Relaxed structures from a DFT study of interstitial Na in BeO (P63mc)

They can include metastable forms and reference structures, such as a clean host or a free molecule. Learned potentials proposed many of the starting structures, and made any amorphous part.

A periodic cell (Be52NaO52, charge +1), relaxed in r2SCAN with forces of up to 0.26 eV/Å left:
105
Lattice="6.7271 6.991 0 -2.6908 9.3213 0 4.0363 2.3303 8.741" pbc="T T T"
Be 5.326 7.8 1.214
O 5.363 6.157 1.499
O 6.777 8.591 1.5
O 1.359 3.881 1.643
O 4.052 3.883 1.643
O 0.001 6.206 1.642
O 2.698 6.217 1.637
O -1.34 8.541 1.629
O 1.35 8.544 1.644
O 4.02 8.556 1.56
O 0.063 10.892 1.615
O 2.709 10.861 1.635
O 5.392 10.854 1.636
O 4.048 13.143 1.613
Be -1.186 10.145 2.098
Be 4.072 14.597 2.098
Be 2.713 3.129 2.176
Be 1.352 5.436 2.174
Be 4.029 5.436 2.165
Be 0.023 7.75 2.177
Be 2.703 7.762 2.18
Be 1.388 10.09 2.18
Be 4.054 10.086 2.183
Be 6.734 10.105 2.167
Be 2.687 12.398 2.177
Be 5.404 12.391 2.175
Na 6.454 7.152 2.847
O 2.697 3.111 3.827
O 1.35 5.433 3.824
O 4.043 5.445 3.828
O 0.002 7.759 3.82
O 2.688 7.774 3.821
O 8.105 7.792 3.832
O 1.35 10.097 3.825
O 4.032 10.094 3.824
O 6.728 10.088 3.829
O 2.689 12.422 3.823
O 5.383 12.414 3.817
O 4.028 14.718 3.824
O 5.323 7.802 4.224
Be 6.727 13.193 4.349
Be 1.349 3.887 4.356
Be 4.039 3.884 4.355
Be 2.688 6.226 4.352
Be 1.348 8.539 4.354
Be 4.003 8.562 4.434
Be 0.019 10.885 4.368
Be 2.696 10.871 4.355
Be 5.372 10.867 4.358
Be 4.039 13.183 4.363
Be 5.418 15.507 4.386
Be 5.296 6.212 4.517
Be 6.685 8.621 4.517
O 4.029 3.879 6.025
O 2.692 6.221 6.001
O 1.333 8.537 6.002
O 9.424 8.551 6.031
O 2.69 10.879 6.002
O 5.378 10.87 6.008
O 8.077 10.88 6.025
O 4.046 13.196 6.006
O 6.724 13.206 5.995
O 5.373 15.531 6.005
O 5.378 6.174 6.096
O 3.982 8.575 6.094
O 6.755 8.573 6.096
Be 2.687 3.109 6.517
Be 5.359 7.78 6.544
Be 8.071 7.756 6.545
Be 1.362 10.083 6.515
Be 2.707 12.421 6.515
Be 5.391 12.42 6.533
Be 8.072 12.451 6.516
Be 6.722 14.754 6.534
Be 4.02 5.441 6.554
Be 2.677 7.771 6.56
Be 4.026 10.107 6.565
Be 6.716 10.116 6.56
Be 4.04 14.74 6.563
O 6.735 5.43 8.204
O 4.037 5.46 8.177
O 8.056 7.738 8.173
O 2.689 7.752 8.204
O 5.38 7.771 8.211
O 4.034 10.105 8.213
O 6.7 10.105 8.191
O 2.725 12.423 8.166
O 5.397 12.425 8.187
O 8.068 12.454 8.166
O 6.721 14.755 8.187
O 8.094 17.059 8.167
O 9.41 10.101 8.277
Be 4.154 3.952 8.624
Be 9.415 8.406 8.621
Be 7.942 10.956 8.645
Be 5.393 6.23 8.728
Be 4.036 8.541 8.728
Be 6.716 8.539 8.723
Be 2.7 10.867 8.703
Be 5.362 10.878 8.738
Be 4.078 13.211 8.699
Be 6.724 13.216 8.724
Be 9.421 13.207 8.729
Be 5.379 15.519 8.733
Be 8.08 15.492 8.698

A periodic cell (Be52NaO52, charge -1), relaxed in r2SCAN with forces of up to 0.26 eV/Å left:
105
Lattice="6.7271 6.991 0 -2.6908 9.3213 0 4.0363 2.3303 8.741" pbc="T T T"
Be 1.35 8.559 0.047
Be 2.689 10.912 0.001
Be 4.034 13.266 0.051
O -0.92 8.85 1.396
O 5 6.425 1.478
O 1.343 3.894 1.629
O 4.042 3.953 1.639
O 0.016 6.177 1.583
O 2.595 6.235 1.63
O 6.728 8.544 1.615
O 1.479 8.619 1.618
O 4.005 8.66 1.616
O 2.702 10.931 1.642
O 5.398 10.854 1.625
O 0.095 11.021 1.619
O 4.037 13.135 1.712
Be 5.451 12.369 2.033
Be 3.953 5.505 2.144
Be 5.24 7.862 2.102
Be -1.163 10.209 2.082
Be 2.714 3.179 2.168
Be 1.314 5.463 2.16
Be 2.663 7.805 2.16
Be 1.38 10.092 2.152
Be 6.741 10.085 2.154
Be 4.011 10.15 2.169
Be 2.662 12.448 2.191
Be -0.378 7.684 2.346
Na 4.049 15.625 2.318
Be 4.696 13.86 3.054
O 2.658 3.107 3.822
O 1.311 5.421 3.823
O 3.947 5.44 3.82
O 5.396 7.731 3.786
O 8.098 7.739 3.765
O 2.767 7.779 3.829
O 1.362 10.1 3.831
O 4.035 10.103 3.83
O 6.711 10.091 3.804
O 2.606 12.367 3.864
O 5.297 12.454 3.854
O 0.269 7.771 3.965
O 3.759 14.538 4.096
Be 5.545 15.424 4.238
Be 1.322 3.883 4.348
Be 6.742 8.51 4.319
Be 0.013 10.857 4.346
Be 3.978 3.892 4.354
Be 2.65 6.235 4.352
Be 5.272 6.173 4.42
Be 4.071 8.536 4.352
Be 1.47 8.579 4.405
Be 2.66 10.848 4.374
Be 5.367 10.868 4.356
Be 6.753 13.241 4.386
Be 3.827 13.071 4.601
O 4.019 3.906 5.996
O 2.667 6.235 6.015
O 5.34 6.234 6.048
O 6.728 8.539 5.966
O 9.419 8.55 6.001
O 4.049 8.552 5.997
O 2.685 10.883 6.028
O 5.392 10.882 5.991
O 8.059 10.887 5.992
O 6.713 13.207 6.035
O 5.393 15.517 5.97
O 1.388 8.586 6.072
O 4.017 13.156 6.126
Be 2.673 3.124 6.521
Be 8.066 7.747 6.498
Be 5.383 7.779 6.541
Be 4.053 10.103 6.532
Be 6.727 10.094 6.53
Be 8.056 12.443 6.543
Be 4.039 14.774 6.526
Be 6.741 14.783 6.543
Be 4.01 5.455 6.557
Be 2.699 7.79 6.571
Be 1.346 10.118 6.597
Be 2.647 12.435 6.586
Be 5.392 12.417 6.59
O 8.04 7.772 8.128
O 4.077 10.096 8.131
O 9.403 10.155 8.143
O 4.023 5.465 8.193
O 6.734 5.479 8.181
O 2.688 7.793 8.216
O 5.385 7.782 8.169
O 6.739 10.106 8.166
O 5.392 12.45 8.209
O 2.67 12.506 8.159
O 8.064 12.462 8.181
O 6.734 14.799 8.209
O 8.069 17.147 8.258
Be 4.022 3.904 8.706
Be 5.383 6.239 8.715
Be 4.058 8.578 8.712
Be 6.713 8.566 8.724
Be 9.335 8.601 8.702
Be 2.782 10.947 8.687
Be 8.05 10.911 8.712
Be 4.053 13.249 8.712
Be 9.41 13.219 8.711
Be 5.383 15.576 8.72

A periodic cell (Be52NaO52, net moment 1 μB), relaxed in r2SCAN with forces of up to 0.27 eV/Å left:
105
Lattice="6.7271 6.991 0 -2.6908 9.3213 0 4.0363 2.3303 8.741" pbc="T T T"
Be -0.015 1.511 0.007
Be 1.333 3.878 0.016
Be -0.003 6.192 0.014
Be 5.383 6.181 0.013
Be -1.342 8.494 0.028
Be 1.336 8.512 0.008
Be 4.025 8.512 0.02
Be 0.012 10.813 0.002
Be 5.367 10.853 0.037
Be 1.352 13.165 0.003
O 1.318 3.861 1.649
O 2.651 6.222 1.604
O 5.386 6.182 1.645
O 0.007 10.813 1.618
O 2.7 10.801 1.622
O 4.059 13.157 1.623
O -0.008 6.183 1.66
O -1.354 8.495 1.662
O 1.323 8.517 1.659
O 4.019 8.515 1.658
O 6.728 8.505 1.659
O 5.372 10.835 1.674
O 1.336 13.126 1.712
Be 2.56 2.988 2.096
Be 3.999 5.529 2.107
Be 2.786 12.318 2.092
Be 1.337 5.421 2.192
Be -0.015 7.736 2.218
Be 5.371 7.745 2.181
Be 2.668 7.752 2.192
Be 4.038 10.045 2.202
Be 6.711 10.043 2.214
Be -1.339 10.05 2.172
Be 1.347 10.051 2.188
Be 5.406 12.382 2.176
Be 4.03 14.713 2.173
Be 3.93 3.81 3.434
O 3.825 5.353 3.631
O 2.708 12.35 3.72
O 2.647 3.032 3.75
O 1.307 5.404 3.837
O 2.671 7.736 3.838
O 5.331 7.797 3.789
O 8.188 7.779 3.774
O 1.371 10.065 3.835
O 4.031 10.07 3.845
O 5.428 12.358 3.825
O 4.063 14.656 3.797
O -0.011 7.745 3.861
O 6.739 10.044 3.857
Be 2.676 6.161 4.34
Be 4.169 13.102 4.303
Be 1.346 3.848 4.369
Be 6.798 8.438 4.419
Be 1.336 8.508 4.38
Be 4.018 8.51 4.37
Be 2.691 10.838 4.372
Be 5.405 10.797 4.379
Be 0.043 10.854 4.369
Be 6.742 13.19 4.383
Be 5.332 15.598 4.429
Be 5.951 6.591 4.56
Na 5.101 4.644 4.953
O 2.71 6.182 6.023
O 1.36 8.512 6.037
O 4.044 8.524 6.028
O 9.423 8.517 6.028
O 5.385 10.848 6.024
O 2.691 10.853 6.028
O 8.082 10.855 6.02
O 4.047 13.168 6.026
O 6.738 13.171 6.035
O 5.409 6.243 6.123
O 6.751 8.572 6.1
O 5.434 15.497 6.104
O 4.002 3.839 6.351
Be 2.68 3.075 6.604
Be 2.707 7.738 6.551
Be 8.083 7.748 6.583
Be 5.396 7.791 6.604
Be 1.344 10.069 6.553
Be 4.04 10.072 6.557
Be 6.742 10.103 6.574
Be 5.392 12.389 6.558
Be 8.09 12.394 6.55
Be 6.757 14.719 6.576
Be 4.092 14.756 6.63
Be 3.966 5.415 6.709
Be 2.655 12.352 6.664
O 2.696 7.736 8.21
O 8.069 7.725 8.248
O 5.373 7.756 8.231
O 4.033 10.064 8.21
O 6.718 10.094 8.217
O 5.389 12.393 8.2
O 8.086 12.394 8.206
O 6.737 14.718 8.238
O 8.075 17.059 8.204
O 4.024 5.439 8.294
O 6.731 5.397 8.253
O 9.378 10.044 8.268
O 2.711 12.369 8.271
Be 6.711 8.541 8.727
Be 6.738 13.148 8.724
Be 8.089 15.509 8.722

A periodic cell (Be52NaO52, net moment 1 μB), relaxed in r2SCAN with forces of up to 0.20 eV/Å left:
105
Lattice="6.7271 6.991 0 -2.6908 9.3213 0 4.0363 2.3303 8.741" pbc="T T T"
Be 2.712 6.212 0.036
Be 1.385 8.529 0.039
Be 4.072 8.526 0.023
Be -0.15 6.098 0.235
O 1.35 3.849 1.634
O 4.021 3.846 1.616
O 5.379 6.177 1.648
O -1.337 8.499 1.621
O 6.735 8.502 1.641
O 0.006 10.842 1.612
O 2.691 10.84 1.641
O 5.378 10.845 1.642
O 4.019 13.165 1.63
O 2.691 6.184 1.669
O 1.351 8.513 1.671
O 4.062 8.514 1.69
O -0.032 6.174 1.759
Be -1.326 10.051 2.147
Be 2.685 3.065 2.172
Be 1.356 5.391 2.213
Be 4.026 5.389 2.167
Be 2.704 7.735 2.197
Be 5.401 7.723 2.214
Be 0.001 7.751 2.215
Be 1.343 10.069 2.172
Be 4.039 10.065 2.177
Be 6.737 10.069 2.152
Be 2.672 12.402 2.16
Be 5.341 12.387 2.213
Be 4.044 14.717 2.156
O 2.679 3.053 3.819
O 1.35 5.408 3.845
O 3.996 5.371 3.785
O 0.013 7.742 3.844
O 2.704 7.738 3.845
O 8.121 7.702 3.759
O 1.361 10.061 3.81
O 4.045 10.075 3.838
O 6.742 10.098 3.759
O 2.684 12.406 3.807
O 5.38 12.409 3.811
O 4.065 14.696 3.776
O 5.406 7.714 3.907
Be 5.371 6.038 4.318
Be 6.85 8.565 4.305
Be 2.663 10.868 4.309
Be 5.433 10.873 4.289
Be 5.378 15.499 4.342
Be 4.009 3.83 4.364
Be 1.348 3.853 4.395
Be 2.694 6.177 4.37
Be 1.349 8.515 4.373
Be 4.038 8.508 4.366
Be 0.012 10.827 4.359
Be 4.045 13.16 4.358
Be 6.735 13.181 4.367
O 7.151 8.715 5.816
O 5.352 5.703 5.853
O 5.423 10.94 5.895
O 3.976 3.766 6.007
O 2.713 6.201 6.022
O 1.323 8.511 6.023
O 2.679 10.886 5.966
O 8.095 10.909 6.031
O 4.083 13.087 6.005
O 6.744 13.201 6.016
O 5.341 15.505 5.997
O 6.826 17.804 6.008
O 3.892 8.633 6.052
Be 4.045 10.229 6.165
Na 5.681 7.513 6.252
Be 2.657 3.049 6.542
Be 4.013 5.306 6.523
Be 8.171 7.771 6.505
Be 1.379 10.061 6.544
Be 2.671 12.407 6.527
Be 5.425 12.404 6.53
Be 4.022 14.609 6.506
Be 6.701 14.738 6.535
Be 2.644 7.737 6.564
Be 6.672 10.013 6.562
Be 8.085 12.406 6.551
Be 4.849 8.954 7.384
O 4.024 5.389 8.197
O 6.699 5.408 8.168
O 2.655 7.724 8.237
O 8.053 7.74 8.185
O 9.419 10.053 8.211
O 2.697 12.376 8.185
O 5.386 12.379 8.193
O 8.076 12.404 8.213
O 6.7 14.726 8.189
O 8.08 17.046 8.197
O 4.051 9.991 8.28
O 6.781 10.107 8.291
O 5.281 7.787 8.363
Be 4.036 3.829 8.728
Be 5.354 6.17 8.734
Be 9.415 8.513 8.734
Be 2.69 10.826 8.726
Be 4.036 13.168 8.712
Be 6.726 13.17 8.729
Be 9.404 13.151 8.736
Be 5.352 15.502 8.707
Be 8.03 15.497 8.733

A periodic cell (Be52NaO52, charge -1), relaxed in r2SCAN with forces of up to 0.18 eV/Å left:
105
Lattice="6.7271 6.991 0 -2.6908 9.3213 0 4.0363 2.3303 8.741" pbc="T T T"
Be 5.397 6.246 0.001
Be 0.015 6.282 0.033
Be 2.704 6.258 0.024
Be 4.069 8.588 0.033
Be 2.691 10.896 0.038
Be 5.403 10.905 0.038
Be 1.36 13.244 0.018
Be 4.049 13.215 0.042
Be 0.041 1.602 0.052
O -1.473 8.525 1.484
O 1.523 8.509 1.452
O 1.304 4.015 1.61
O 4.095 3.964 1.625
O 0.012 11.093 1.57
O -0.003 6.348 1.674
O 2.714 6.252 1.668
O 5.393 6.265 1.664
O 4.09 8.586 1.673
O 6.781 8.599 1.671
O 2.692 10.887 1.663
O 5.402 10.925 1.677
O 4.032 13.207 1.681
Be 0.022 8.099 1.975
Be 2.693 3.296 2.119
Be -1.134 9.993 2.15
Be 1.171 9.974 2.137
Be 4.066 5.496 2.185
Be 1.323 5.558 2.195
Be 2.751 7.798 2.165
Be 5.454 7.819 2.184
Be 4.039 10.142 2.193
Be 6.769 10.136 2.183
Be 2.674 12.421 2.182
Be 5.409 12.502 2.2
Be 4.021 14.771 2.159
Be 0.026 9.287 3.531
O 2.696 3.628 3.648
O 4.103 5.559 3.846
O 5.42 7.819 3.849
O 6.789 10.137 3.846
O 2.655 12.422 3.847
O 1.302 5.596 3.855
O 7.979 7.606 3.877
O 2.76 7.768 3.851
O 1.493 9.92 3.885
O 4.084 10.129 3.853
O 5.392 12.469 3.861
O 4.011 14.732 3.856
O 0 7.841 4.136
Be 1.363 4.05 4.332
Be 4.047 4.027 4.328
Be 2.723 6.248 4.375
Be 5.403 6.278 4.379
Be 4.088 8.574 4.37
Be 6.762 8.555 4.372
Be 2.713 10.856 4.377
Be 5.422 10.905 4.368
Be 4.01 13.192 4.372
Be 6.712 13.268 4.428
Na 2.732 1.914 4.483
Be 5.235 15.464 4.547
Be 1.529 8.462 4.551
O 4.036 3.913 6.009
O 2.71 6.244 6.041
O 5.393 6.256 6.036
O 4.058 8.571 6.026
O 6.756 8.573 6.026
O 2.694 10.895 6.035
O 5.409 10.903 6.017
O 8.119 10.911 6.008
O 4.035 13.231 6.023
O 1.403 8.543 6.128
O 6.737 13.213 6.075
O 5.358 15.553 6.13
O 9.427 8.56 6.399
Be 4.055 10.126 6.541
Be 6.78 10.124 6.528
Be 2.687 12.456 6.545
Be 4.047 5.464 6.566
Be 2.742 7.781 6.626
Be 5.407 7.816 6.567
Be 1.348 10.108 6.642
Be 5.388 12.458 6.563
Be 8.092 12.453 6.584
Be 4.016 14.785 6.603
Be 6.74 14.769 6.608
Be 2.712 3.14 6.663
Be 8.081 7.801 6.66
O 6.801 10.122 8.15
O 4.05 5.48 8.209
O 6.715 5.502 8.204
O 5.389 7.838 8.207
O 4.058 10.139 8.167
O 2.699 12.472 8.18
O 5.385 12.472 8.186
O 8.092 12.464 8.23
O 6.738 14.777 8.238
O 8.088 17.069 8.244
O 2.726 7.792 8.253
O 8.05 7.794 8.283
O 9.454 10.174 8.282
Be 5.453 10.897 8.636
Be 5.373 6.288 8.74
Be 2.67 10.898 8.669
Be 4.04 13.283 8.723

A periodic cell (Be52NaO52, net moment 1 μB), relaxed in r2SCAN with forces of up to 0.25 eV/Å left:
105
Lattice="6.7271 6.991 0 -2.6908 9.3213 0 4.0363 2.3303 8.741" pbc="T T T"
Be 0.027 1.607 0.03
Be 0.014 6.258 0.007
Be 2.698 6.251 0.03
Be 4.054 8.591 0.034
Be 2.705 10.906 0.008
Be 5.401 10.903 0.019
Be 1.361 13.238 0.019
Be 4.057 13.217 0.041
O 4.095 3.95 1.627
O 1.314 3.985 1.606
O -1.398 8.544 1.581
O 1.442 8.528 1.55
O 0.016 11.021 1.619
O -0.002 6.295 1.658
O 2.708 6.251 1.674
O 5.405 6.265 1.662
O 4.069 8.588 1.678
O 6.769 8.598 1.667
O 2.701 10.894 1.652
O 5.397 10.914 1.668
O 4.04 13.211 1.68
Be 2.699 3.28 2.132
Be 0.017 7.889 2.055
Be -1.301 10.102 2.111
Be 1.338 10.082 2.098
Be 1.34 5.52 2.192
Be 4.07 5.493 2.183
Be 2.739 7.793 2.179
Be 5.423 7.812 2.188
Be 4.054 10.137 2.198
Be 6.759 10.15 2.184
Be 2.685 12.443 2.187
Be 5.396 12.474 2.197
Be 4.026 14.772 2.171
Be 0.023 9.374 3.512
O 2.693 3.622 3.651
O 1.303 5.593 3.847
O 4.1 5.56 3.842
O 8.005 7.64 3.825
O 2.765 7.774 3.849
O 5.427 7.824 3.849
O 1.472 9.949 3.819
O 6.782 10.142 3.842
O 2.658 12.427 3.846
O 0.003 7.856 3.944
O 4.078 10.133 3.853
O 5.39 12.47 3.854
O 4.01 14.739 3.854
Be 1.36 4.047 4.338
Be 4.046 4.031 4.332
Be 2.724 6.248 4.375
Be 5.398 6.279 4.383
Be 4.093 8.578 4.379
Be 6.756 8.578 4.379
Be 2.722 10.874 4.382
Be 5.418 10.909 4.377
Be 4.011 13.196 4.379
Be 6.711 13.261 4.408
Be 1.538 8.48 4.509
Be 5.228 15.478 4.507
Na 2.748 1.936 4.551
O 4.031 3.907 6.015
O 2.711 6.244 6.033
O 5.399 6.254 6.034
O 4.061 8.573 6.029
O 6.766 8.572 6.026
O 2.69 10.89 6.033
O 5.409 10.905 6.024
O 8.112 10.909 6.016
O 4.032 13.225 6.029
O 6.733 13.237 6.047
O 1.385 8.552 6.084
O 5.374 15.552 6.085
O 9.432 8.554 6.438
Be 6.773 10.127 6.546
Be 4.049 5.463 6.561
Be 2.735 7.781 6.605
Be 5.41 7.81 6.568
Be 4.057 10.126 6.552
Be 2.683 12.452 6.555
Be 5.388 12.458 6.563
Be 8.093 12.458 6.57
Be 4.024 14.777 6.594
Be 6.741 14.78 6.601
Be 2.706 3.144 6.682
Be 8.083 7.797 6.669
Be 1.357 10.111 6.662
O 4.05 5.476 8.204
O 6.727 5.481 8.208
O 2.719 7.789 8.234
O 5.391 7.824 8.206
O 4.058 10.133 8.19
O 6.775 10.126 8.184
O 2.699 12.462 8.205
O 5.392 12.465 8.203
O 8.088 12.466 8.219
O 6.745 14.785 8.226
O 8.043 7.784 8.291
O 9.442 10.182 8.296
O 8.115 17.076 8.275
Be 5.38 6.274 8.731
Be 9.433 8.575 8.732
Be 2.697 10.896 8.719
Be 5.429 10.894 8.683
Be 4.044 13.264 8.731

A periodic cell (Be112NaO112, charge +1), relaxed in r2SCAN:
225
Lattice="-1.3454 11.6517 -4.3705 -9.4179 6.991 4.3705 9.4179 -2.3303 8.741" pbc="T T T"
Be -2.757 12.466 -3.164
O -2.711 10.818 -2.867
O -1.338 8.474 -2.754
O -4.063 13.223 -2.808
O -0.007 10.878 -2.734
Be -1.31 9.927 -2.264
Na -1.638 11.821 -1.51
O 0.009 3.144 -0.58
O -1.348 5.441 -0.542
O -2.693 7.762 -0.542
O 0 7.762 -0.541
O -4.028 10.109 -0.533
O -1.353 10.063 -0.537
O 1.345 10.096 -0.536
O -5.381 12.435 -0.534
O -6.723 14.758 -0.534
Be 0.118 1.632 -0.117
O -2.748 12.462 -0.122
Be -1.346 3.902 -0.015
Be -2.693 6.214 -0.001
Be -0.001 6.213 0
Be -4.035 8.542 -0.002
Be -1.348 8.527 0.011
Be 1.345 8.537 0
Be -5.382 10.886 0.003
Be 0.031 10.855 0.038
Be -6.726 13.204 0
Be -8.063 15.527 -0.006
Be -4.069 13.226 0.085
Be -2.781 10.873 0.174
Be -1.39 13.286 0.177
O 0.04 1.6 1.504
O -4.03 3.883 1.648
O -1.345 3.879 1.639
O 1.347 3.883 1.647
O -5.375 6.211 1.647
O -2.688 6.211 1.649
O -0.001 6.208 1.649
O -6.714 8.548 1.641
O -4.032 8.54 1.65
O 1.338 8.545 1.649
O 4.021 8.545 1.643
O -8.061 10.875 1.637
O 2.678 10.877 1.642
O -9.413 13.188 1.645
O -8.078 15.535 1.65
O 2.684 6.216 1.656
O -1.341 8.536 1.657
O -5.372 10.88 1.658
O -0.008 10.877 1.662
O -6.736 13.207 1.653
O -4.09 13.241 1.747
O -5.387 15.547 1.658
O -2.7 10.83 1.756
O -1.313 13.239 1.76
Be 1.511 0.831 2.106
Be -2.686 3.109 2.192
Be -0.005 3.12 2.176
Be 2.707 3.137 2.189
Be -4.031 5.436 2.185
Be -1.346 5.438 2.186
Be 1.343 5.439 2.188
Be 4.033 5.441 2.184
Be -5.369 7.761 2.174
Be -2.687 7.763 2.19
Be -0.001 7.76 2.19
Be 2.679 7.765 2.184
Be -6.718 10.104 2.173
Be -4.053 10.078 2.233
Be -1.342 10.078 2.227
Be 1.34 10.093 2.192
Be 4.011 10.092 2.156
Be -8.068 12.425 2.18
Be -5.399 12.436 2.218
Be -2.712 12.44 2.203
Be 0.014 12.431 2.226
Be -9.396 14.718 2.184
Be -6.724 14.758 2.184
Be -4.05 14.775 2.223
Be -8.056 17.079 2.186
O 1.37 0.8 3.835
O 4.038 0.78 3.829
O -2.695 3.107 3.839
O -0.008 3.096 3.842
O 2.689 3.109 3.834
O 5.379 3.105 3.833
O -6.718 5.433 3.834
O -4.032 5.435 3.836
O -1.346 5.43 3.837
O 1.341 5.432 3.837
O 4.028 5.43 3.835
O 5.354 7.742 3.794
O -8.036 7.765 3.803
O -5.363 7.762 3.826
O -2.684 7.763 3.839
O 0.001 7.759 3.839
O 2.683 7.764 3.834
O -6.726 10.104 3.827
O 1.339 10.093 3.838
O 4.003 10.093 3.803
O -8.073 12.436 3.833
O -6.731 14.76 3.835
O -4.047 10.088 3.866
O -1.337 10.088 3.862
O -5.396 12.424 3.86
O -2.693 12.427 3.859
O 0.012 12.422 3.862
O -4.037 14.775 3.868
Be -8.054 6.204 4.335
Be 6.719 8.404 4.253
Be -6.678 8.558 4.328
Be 4.037 -0.771 4.366
Be 2.701 1.563 4.383
Be 5.381 1.556 4.365
Be -4.035 3.886 4.374
Be -1.356 3.884 4.381
Be 1.344 3.886 4.376
Be 4.034 3.881 4.371
Be -5.37 6.21 4.364
Be -2.687 6.211 4.373
Be -0.002 6.209 4.375
Be 2.685 6.209 4.37
Be 5.366 6.19 4.36
Be -4.021 8.537 4.378
Be -1.34 8.536 4.382
Be 1.339 8.538 4.373
Be 4.018 8.535 4.356
Be -8.059 10.899 4.362
Be -5.381 10.879 4.384
Be -2.69 10.871 4.379
Be 0.001 10.868 4.387
Be 2.664 10.875 4.371
Be -6.73 13.209 4.378
Be -4.04 13.203 4.371
Be -1.345 13.2 4.374
Be -5.39 15.539 4.369
O 6.726 -0.779 6.033
O 2.693 1.555 6.029
O 5.374 1.552 6.012
O -1.346 3.882 6.038
O 1.345 3.891 6.029
O 4.033 3.884 6.02
O 6.72 3.87 6.015
O -5.383 6.219 6.02
O -2.687 6.21 6.026
O 0.001 6.21 6.026
O 2.692 6.216 6.02
O 5.383 6.21 6.015
O -4.015 8.54 6.027
O -1.336 8.537 6.029
O 1.35 8.54 6.021
O 4.042 8.547 6.009
O -6.663 8.572 5.987
O -5.377 10.881 6.029
O -2.686 10.869 6.027
O 0.008 10.867 6.029
O 2.695 10.871 6.018
O -4.039 13.201 6.018
O -1.341 13.197 6.022
O 1.355 13.203 6.025
O -2.691 15.544 6.05
Be 6.723 0.797 6.524
Be 5.373 3.103 6.549
Be 8.071 3.104 6.546
Be 5.369 7.765 6.543
Be -2.693 12.421 6.543
Be 0.011 12.418 6.547
Be -4.06 14.746 6.525
Be -1.326 14.744 6.525
Be 4.033 0.778 6.553
Be 0.005 3.136 6.609
Be 2.69 3.11 6.56
Be -4.033 5.44 6.556
Be -1.344 5.437 6.562
Be 1.349 5.442 6.558
Be 4.033 5.435 6.552
Be 6.708 5.404 6.552
Be -5.337 7.768 6.556
Be -2.676 7.763 6.559
Be 0.007 7.763 6.557
Be 2.692 7.767 6.553
Be -4.029 10.098 6.555
Be -1.34 10.092 6.555
Be 1.351 10.092 6.557
Be 4.039 10.093 6.561
Be 2.698 12.425 6.556
O 4.039 0.776 8.206
O 6.715 0.808 8.172
O 0 3.123 8.244
O 2.694 3.107 8.208
O 5.378 3.113 8.201
O -4.038 5.444 8.21
O -1.344 5.442 8.221
O 1.35 5.442 8.212
O 4.04 5.44 8.202
O -2.69 7.767 8.21
O 0.006 7.765 8.21
O 2.702 7.771 8.202
O -1.344 10.096 8.204
O 1.351 10.094 8.204
O -2.696 12.421 8.197
O 0.014 12.414 8.197
O -1.323 14.729 8.176
O 8.062 -1.545 8.28
Be 6.585 -0.694 8.642
Be 2.696 1.555 8.749
Be 5.367 1.577 8.74
Be 1.356 3.888 8.743
Be 4.037 3.888 8.738
Be -2.692 6.217 8.736
Be 0.005 6.216 8.736
Be 2.701 6.22 8.732
Be -1.342 8.546 8.728
Be 1.355 8.545 8.73
Be -2.693 10.864 8.733
Be 0.007 10.861 8.733
Be -1.333 13.154 8.698
Be -1.347 3.892 8.756
O 1.358 3.882 10.389
O -0.001 6.211 10.407
O -1.346 8.546 10.375
Be 2.705 3.101 10.92
Be -1.349 5.443 10.895
Be 1.372 5.433 10.892
Be 0.007 7.791 10.889
